Monoclinic SnSiGe3 from first principles

SnSiGe3 was modelled from SnSi4 (C2/m; itself made from Si by substitution) by replacing 75% of the Si by Ge in an ordered pattern.

We optimised the atoms and lattice with plane-wave r2SCAN in our DFT code, keeping the symmetry. For comparison we relaxed it with the hybrid HSE06 (our DFT code), PBEsol (our DFT code) and the machine-learned potential PET-OMAD-S.

Computing times, on virtual CPUs of a shared AMD EPYC server
Method | k-points | One run
r2SCAN (our DFT code) | 9×9×9 | 2.9 min on 2 CPUs
PBEsol (our DFT code) | 9×9×9 | 96 s on 2 CPUs
SCAN (VASP) | 9×9×9 | not given
HSE06 (our DFT code) | 9×9×9 | 78 s on 16 CPUs
HSEsol (our DFT code) | 9×9×9 | 79 s on 16 CPUs
PET-OMAD-S | n/a | under 1 s on 1 CPU
One run is the wall time to compute the 10-atom cell from scratch, at fixed geometry with those k-points, plus any analysis of its bands, orbitals and charges, which differs between methods.

The density of states is a broadened average over interpolated bands, and can be 20% or more from the value at the Fermi level itself.

Monoclinic, C2/m (No. 12), with a = 13.584 Å, b = 4.099 Å, c = 10.032 Å, β = 119.2°
Si 4i (0.0066, 0, 0.8863)
Ge 4i (0.5821, 0, 0.2556), 4i (0.8015, 0, 0.0683), 4i (0.4079, 0, 0.4934)
Sn 4i (0.2026, 0, 0.6712)

Property | r2SCAN | HSE06 | PBEsol | PET-OMAD-S
Band gap (eV) | 0.23 | 0.53 | 0.00 | n/a
Formation energy (eV/atom) | 0.048 | 0.052 | 0.043 | 0.043
Volume per atom (Å³) | 24.38 | 24.42 | 24.28 | 24.23
Bulk modulus (GPa) | n/a | n/a | n/a | 61
Density of states within 0.4 eV of E_F (states/eV per atom) | n/a | n/a | 0.07 | n/a

At 0 K, r2SCAN finds no imaginary vibration at the zone centre. In r2SCAN it is unstable against its elements.